Crystal record: Cd2HgZnSeTe3 (Pmm2)

Cd2HgZnSeTe3 was modelled from Hg3ZnSeTe3 (Pmm2; itself made from HgTe by substitution) by replacing 66.7% of the Hg by Be in an ordered pattern, then replacing Be by Cd.

How was it computed?
The geometry is from PBEsol (VASP, 450 eV cutoff) under symmetry constraints. Values from the hybrid HSE06 (VASP) and the machine-learned potential PET-OMat-S follow a separate relaxation.

Computing times, on virtual CPUs of a shared Intel Xeon server
Method | k-points | One run
PBEsol (VASP) | 6×3×4 | not given
r2SCAN (GPAW) | 6×3×4 | 3.4 min on 6 CPUs
TASK (GPAW) | 6×3×4 | 3.7 min on 2 CPUs
B1WC (VASP) | 3×2×2 | not given
HSE06 (VASP) | 4×2×3 | not given
PET-OMat-S | n/a | under 1 s on 1 CPU
One run is the wall time to compute the 8-atom cell from scratch, at fixed geometry with those k-points, plus any analysis of its bands, orbitals and charges, which differs between methods. Semilocal runs correct the energies, forces and stresses of HSE06 (VASP) for a coarse k-mesh, and a single run's time leaves them out.

Spin-orbit coupling is left out of the properties listed below, though the crystal holds Hg and Te. The HSE06 k-mesh is coarse, which can put its gap about 0.05 eV off.

Where are the atoms?
Orthorhombic, Pmm2 (No. 25), with a = 4.449 Å, b = 8.895 Å, c = 6.304 Å
Zn 1c (1/2, 0, 0.506)
Se 1b (0, 1/2, 0.240)
Te 2h (1/2, 0.244, 0.740), 1a (0, 0, 0.276)
Cd 2g (0, 0.253, 0.009)
Hg 1d (1/2, 1/2, 0.481)

Zn has 4 Te at 2.62 to 2.65 Å; Cd has 1 Se at 2.64 and 3 Te at 2.80 to 2.81 Å; Hg has 2 Se at 2.69 and 2 Te at 2.81 Å.

What does the calculation predict?
Band gap (eV): PBEsol gives 0.19, HSE06 gives 1.04
Formation energy (eV/atom): PBEsol gives −0.346, HSE06 gives −0.535, PET-OMat-S gives −0.408
Volume per atom (Å³): PBEsol gives 31.19, HSE06 gives 32.13, PET-OMat-S gives 33.13
Bulk modulus (GPa): PBEsol gives 46, PET-OMat-S gives 38

The PBEsol gap is so narrow that the bands may be crossed or inverted. TASK in the program GPAW disagrees on the band gap, giving 1.31 eV.

What is known of its stability?
At 0 K, PBEsol finds no imaginary vibration at the zone centre.